Crystal record: HfRhSiP (P4/nmm)

HfRhSiP was derived from ZrPtSiP (P4/nmm; itself made from ZrCuSiAs by substitution) by replacing Zr by Hf, then replacing Pt by Rh.

Method
We optimised the atoms and lattice with plane-wave PBEsol in Quantum ESPRESSO, keeping the symmetry. For comparison we relaxed it with the machine-learned potential PET-OMAD-S.

Computing times, on virtual CPUs of a shared server
Method | k-points | One run
PBEsol (Quantum ESPRESSO) | 10×10×4 | 2.1 min on 8 CPUs
PET-OMAD-S | n/a | under 1 s on 1 CPU
One run is the wall time to compute the 8-atom cell from scratch, at fixed geometry with those k-points, plus any analysis of its bands, orbitals and charges, which differs between methods.

The density of states is a broadened average over interpolated bands, and can be 20% or more from the value at the Fermi level itself. The formation energy's elemental references include orthorhombic P.

Structure
The crystal is tetragonal (P4/nmm). Its primitive cell in extended XYZ format, in Å:
8
Lattice="3.6967 0 0 0 3.6967 0 0 0 8.9075" pbc="T T T"
Si 1.848 1.848 0
Si 0 0 0
P 0 1.848 2.925
P 1.848 0 5.983
Hf 0 1.848 6.821
Hf 1.848 0 2.087
Rh 0 0 4.454
Rh 1.848 1.848 4.454

Properties
Property | PBEsol | PET-OMAD-S
Formation energy (eV/atom) | −0.857 | −0.841
Volume per atom (Å³) | 15.22 | 15.26
Density of states at E_F (states/eV per atom) | 0.40 | n/a

It has no band gap in PBEsol, and the states at the Fermi level are mainly Hf d and Rh d.

Stability
At 0 K, PET-OMAD-S finds it unstable against strain.